Relaxed structures: ScGaAlN3

Biaxial strain was applied to ScGaAlN3 in the (001) plane. Positive strain is tensile. Indices refer to the conventional cell of the ordered crystal (Imm2). The atoms and the rest of the lattice relaxed, so that the only stress is the imposed one.

ScGaAlN3 (Imm2), relaxed in r2SCAN (VASP):
{"group": "Imm2", "cell": {"a": 3.004, "b": 4.352, "c": 8.984}, "sites": [["Al", "2a", 0, 0, 0.3325], ["Ga", "2a", 0, 0, 0.669], ["N", "2b", 0, 0.5, 0.3246], ["N", "2b", 0, 0.5, 0.6806], ["N", "2b", 0, 0.5, 0.9916], ["Sc", "2a", 0, 0, 0.0016]]}

ScGaAlN3 (Imm2), -1% biaxial strain in the (001) plane, relaxed in r2SCAN (VASP):
{"group": "Imm2", "cell": {"a": 2.974, "b": 4.308, "c": 9.024}, "sites": [["Al", "2a", 0, 0, 0.3324], ["Ga", "2a", 0, 0, 0.669], ["N", "2b", 0, 0.5, 0.3246], ["N", "2b", 0, 0.5, 0.6808], ["N", "2b", 0, 0.5, 0.9914], ["Sc", "2a", 0, 0, 0.0017]]}

ScGaAlN3 (Imm2), -1% biaxial strain in the (001) plane, relaxed in PBEsol (Quantum ESPRESSO):
{"group": "Imm2", "cell": {"a": 2.97, "b": 4.294, "c": 8.99}, "sites": [["Al", "2a", 0, 0, 0.3328], ["Ga", "2a", 0, 0, 0.6686], ["N", "2b", 0, 0.5, 0.3256], ["N", "2b", 0, 0.5, 0.6796], ["N", "2b", 0, 0.5, 0.9916], ["Sc", "2a", 0, 0, 0.0018]]}

ScGaAlN3 (Imm2), -2% biaxial strain in the (001) plane, relaxed in r2SCAN (VASP):
{"group": "Imm2", "cell": {"a": 2.944, "b": 4.265, "c": 9.069}, "sites": [["Al", "2a", 0, 0, 0.3323], ["Ga", "2a", 0, 0, 0.6692], ["N", "2b", 0, 0.5, 0.3247], ["N", "2b", 0, 0.5, 0.681], ["N", "2b", 0, 0.5, 0.9911], ["Sc", "2a", 0, 0, 0.0018]]}

ScGaAlN3 (Imm2), -2% biaxial strain in the (001) plane, relaxed in PBEsol (Quantum ESPRESSO):
{"group": "Imm2", "cell": {"a": 2.94, "b": 4.25, "c": 9.036}, "sites": [["Al", "2a", 0, 0, 0.3327], ["Ga", "2a", 0, 0, 0.6687], ["N", "2b", 0, 0.5, 0.3256], ["N", "2b", 0, 0.5, 0.6798], ["N", "2b", 0, 0.5, 0.9913], ["Sc", "2a", 0, 0, 0.0019]]}

ScGaAlN3 (Imm2), -3% biaxial strain in the (001) plane, relaxed in r2SCAN (VASP):
{"group": "Imm2", "cell": {"a": 2.914, "b": 4.221, "c": 9.118}, "sites": [["Al", "2a", 0, 0, 0.3322], ["Ga", "2a", 0, 0, 0.6694], ["N", "2b", 0, 0.5, 0.3247], ["N", "2b", 0, 0.5, 0.6811], ["N", "2b", 0, 0.5, 0.9907], ["Sc", "2a", 0, 0, 0.0018]]}

ScGaAlN3 (Imm2), -3% biaxial strain in the (001) plane, relaxed in PBEsol (Quantum ESPRESSO):
{"group": "Imm2", "cell": {"a": 2.91, "b": 4.207, "c": 9.087}, "sites": [["Al", "2a", 0, 0, 0.3326], ["Ga", "2a", 0, 0, 0.6689], ["N", "2b", 0, 0.5, 0.3256], ["N", "2b", 0, 0.5, 0.6799], ["N", "2b", 0, 0.5, 0.991], ["Sc", "2a", 0, 0, 0.002]]}

ScGaAlN3 (Imm2), -3% biaxial strain in the (001) plane, other dimensions held, relaxed in r2SCAN (VASP):
{"group": "Imm2", "cell": {"a": 2.914, "b": 4.221, "c": 8.985}, "sites": [["Al", "2a", 0, 0, 0.3325], ["Ga", "2a", 0, 0, 0.6686], ["N", "2b", 0, 0.5, 0.3247], ["N", "2b", 0, 0.5, 0.6811], ["N", "2b", 0, 0.5, 0.9912], ["Sc", "2a", 0, 0, 0.0018]]}

ScGaAlN3 (Imm2), -3% biaxial strain in the (001) plane, other dimensions held, relaxed in PBEsol (Quantum ESPRESSO):
{"group": "Imm2", "cell": {"a": 2.91, "b": 4.207, "c": 8.947}, "sites": [["Al", "2a", 0, 0, 0.3329], ["Ga", "2a", 0, 0, 0.6681], ["N", "2b", 0, 0.5, 0.3257], ["N", "2b", 0, 0.5, 0.68], ["N", "2b", 0, 0.5, 0.9915], ["Sc", "2a", 0, 0, 0.0019]]}
